Relaxed structures: Li8VO6

Biaxial strain was applied to Li8VO6 in the (0001) plane. Positive strain is tensile. Indices refer to the conventional cell of the ordered crystal (R-3). The atoms and the rest of the lattice relaxed, so that the only stress is the imposed one.

Li8VO6 (R-3), -2% biaxial strain in the (0001) plane, spin-polarized, relaxed in PBE (VASP):
{"group": "R-3", "cell": {"a": 5.26, "c": 15.172}, "sites": [["Li", "6c", 0, 0, 0.3389], ["Li", "18f", 0.0141, 0.6461, 0.8822], ["O", "18f", 0.0086, 0.6992, 0.0773], ["V", "3a", 0, 0, 0]]}

Li8VO6 (R-3), -1% biaxial strain in the (0001) plane, spin-polarized, relaxed in PBE (VASP):
{"group": "R-3", "cell": {"a": 5.314, "c": 15.07}, "sites": [["Li", "6c", 0, 0, 0.3397], ["Li", "18f", 0.0151, 0.3692, 0.8823], ["O", "18f", 0.0093, 0.3085, 0.0775], ["V", "3a", 0, 0, 0]]}

Li8VO6 (R-3), +1% biaxial strain in the (0001) plane, spin-polarized, relaxed in PBE (VASP):
{"group": "R-3", "cell": {"a": 5.421, "c": 14.876}, "sites": [["Li", "6c", 0, 0, 0.3417], ["Li", "18f", 0.0173, 0.3712, 0.8826], ["O", "18f", 0.011, 0.3069, 0.0778], ["V", "3a", 0, 0, 0]]}

Li8VO6 (R-3), +2% biaxial strain in the (0001) plane, spin-polarized, relaxed in PBE (VASP):
{"group": "R-3", "cell": {"a": 5.475, "c": 14.783}, "sites": [["Li", "6c", 0, 0, 0.3428], ["Li", "18f", 0.0183, 0.372, 0.8828], ["O", "18f", 0.0119, 0.3061, 0.0779], ["V", "3a", 0, 0, 0]]}

Li8VO6 (R-3), +2% biaxial strain in the (0001) plane, other dimensions held, spin-polarized, relaxed in PBE (VASP):
{"group": "R-3", "cell": {"a": 5.475, "c": 14.971}, "sites": [["Li", "6c", 0, 0, 0.3426], ["Li", "18f", 0.018, 0.3714, 0.883], ["O", "18f", 0.0117, 0.3057, 0.0777], ["V", "3a", 0, 0, 0]]}
